Relaxed structures: Ti2C

Biaxial strain was applied to Ti2C in the (10-10) plane. Positive strain is tensile. The atoms and the rest of the lattice relaxed, so that the only stress is the imposed one.

Ti2C (R-3m), -0.5% biaxial strain in the (10-10) plane, relaxed in PBEsol (GPAW):
{"group": "C2/m", "cell": {"a": 5.305, "b": 3.039, "c": 5.068, "beta": 110.66}, "sites": [["C", "2d", 0, 0.5, 0.5], ["Ti", "4i", 0.2477, 0, 0.7393]]}

Ti2C (R-3m), -0.5% biaxial strain in the (10-10) plane, relaxed in PBE (SIESTA):
{"group": "C2/m", "cell": {"a": 5.363, "b": 3.073, "c": 5.135, "beta": 110.61}, "sites": [["C", "2d", 0, 0.5, 0.5], ["Ti", "4i", 0.2471, 0, 0.7379]]}

Ti2C (R-3m), -1% biaxial strain in the (10-10) plane, relaxed in PBEsol (GPAW):
{"group": "C2/m", "cell": {"a": 5.321, "b": 3.024, "c": 5.054, "beta": 110.99}, "sites": [["C", "2d", 0, 0.5, 0.5], ["Ti", "4i", 0.2491, 0, 0.7403]]}

Ti2C (R-3m), -1% biaxial strain in the (10-10) plane, relaxed in PBE (SIESTA):
{"group": "C2/m", "cell": {"a": 5.379, "b": 3.058, "c": 5.122, "beta": 110.97}, "sites": [["C", "2d", 0, 0.5, 0.5], ["Ti", "4i", 0.2486, 0, 0.7389]]}

Ti2C (R-3m), -1.5% biaxial strain in the (10-10) plane, relaxed in PBEsol (GPAW):
{"group": "C2/m", "cell": {"a": 5.336, "b": 3.009, "c": 5.039, "beta": 111.33}, "sites": [["C", "2d", 0, 0.5, 0.5], ["Ti", "4i", 0.2494, 0.5, 0.2587]]}

Ti2C (R-3m), -1.5% biaxial strain in the (10-10) plane, relaxed in PBE (SIESTA):
{"group": "C2/m", "cell": {"a": 5.394, "b": 3.042, "c": 5.108, "beta": 111.32}, "sites": [["C", "2d", 0, 0.5, 0.5], ["Ti", "4i", 0.2499, 0.5, 0.2602]]}

Ti2C (R-3m), -1.5% biaxial strain in the (10-10) plane, other dimensions held, relaxed in PBEsol (GPAW):
{"group": "C2/m", "cell": {"a": 5.29, "b": 3.009, "c": 5.015, "beta": 110.59}, "sites": [["C", "2d", 0, 0.5, 0.5], ["Ti", "4i", 0.2485, 0, 0.7421]]}

Ti2C (R-3m), -1.5% biaxial strain in the (10-10) plane, other dimensions held, relaxed in PBE (SIESTA):
{"group": "C2/m", "cell": {"a": 5.35, "b": 3.042, "c": 5.082, "beta": 110.54}, "sites": [["C", "2d", 0, 0.5, 0.5], ["Ti", "4i", 0.2478, 0, 0.7404]]}
